Relaxed structures: CoNiB

Films of CoNiB with (010) faces were cut to different thicknesses. Each has the bulk's composition, and bare surfaces. Indices refer to the conventional cell of the ordered crystal (Ima2). On the tetragonal axes of the simpler crystal in which Co and Ni aren't told apart, (010) is of the type {100}. The in-plane lattice was held at the bulk's, and all atoms relaxed.

The (010) surface of CoNiB (Ima2), 4.9 Å film, spin-polarized, relaxed in PBEsol (VASP):
12
Lattice="4.921 0 0 0 4.1572 0 0 0 17.1194" pbc="T T F"
Ni 4.697 1.039 6.591
Co 2.63 3.118 6.648
B 1.239 0.064 7.466
B 1.239 2.015 7.466
Co 2.881 1.039 7.982
Ni 4.537 3.118 7.992
Co 0.421 1.039 9.138
Ni 2.077 3.118 9.127
B 3.699 0.064 9.653
B 3.699 2.015 9.653
Ni 2.237 1.039 10.528
Co 0.169 3.118 10.472

The (010) surface of CoNiB (Ima2), 7.4 Å film, spin-polarized, relaxed in PBEsol (VASP):
18
Lattice="4.921 0 0 0 4.1572 0 0 0 19.5776" pbc="T T F"
Ni 4.641 1.039 6.59
Co 2.662 3.118 6.654
B 1.233 0.082 7.422
B 1.233 1.996 7.422
Co 2.874 1.039 8.05
Ni 4.546 3.118 8.021
Co 0.365 1.039 9.046
Ni 2.102 3.118 9.025
B 3.72 0 9.789
B 3.72 2.079 9.789
Co 0.365 3.118 10.531
Ni 2.102 1.039 10.553
Co 2.874 3.118 11.528
Ni 4.546 1.039 11.557
B 1.233 2.161 12.156
B 1.233 4.075 12.156
Co 2.662 1.039 12.924
Ni 4.641 3.118 12.987

The (010) surface of CoNiB (Ima2), 9.8 Å film, spin-polarized, relaxed in PBEsol (VASP):
24
Lattice="4.921 0 0 0 4.1572 0 0 0 22.0359" pbc="T T F"
Ni 4.64 1.039 6.589
Co 2.659 3.118 6.649
B 1.235 0.086 7.42
B 1.235 1.993 7.42
Ni 4.538 3.118 8.026
Co 2.88 1.039 8.057
Co 0.37 1.039 9.033
Ni 2.077 3.118 9.011
B 3.715 2.09 9.787
B 3.715 4.146 9.787
Ni 2.075 1.039 10.577
Co 0.388 3.118 10.604
Co 2.849 3.118 11.432
Ni 4.535 1.039 11.459
B 1.254 2.09 12.249
B 1.254 4.146 12.249
Co 2.83 1.039 13.003
Ni 4.537 3.118 13.025
Co 0.419 1.039 13.979
Ni 2.078 3.118 14.01
B 3.696 0.086 14.616
B 3.696 1.993 14.616
Ni 2.179 1.039 15.447
Co 0.198 3.118 15.387
